Relaxed structures: Cr2HfVN4

In Cr2HfVN4, every Cr atom was replaced by Al, Mo or W. Each began in the structure of Cr2HfVN4, and the atoms and the lattice relaxed within its symmetry.

Al2HfVN4 (R3m), held on the lattice of Cr2HfVN4, relaxed in PBEsol (VASP):
{"group": "R3m", "cell": {"a": 3.008, "c": 28.246}, "sites": [["Al", "3a", 0, 0, 0.2463], ["Al", "3a", 0, 0, 0.4989], ["Hf", "3a", 0, 0, 0.0026], ["N", "3a", 0, 0, 0.1286], ["N", "3a", 0, 0, 0.3801], ["N", "3a", 0, 0, 0.6197], ["N", "3a", 0, 0, 0.8741], ["V", "3a", 0, 0, 0.7497]]}
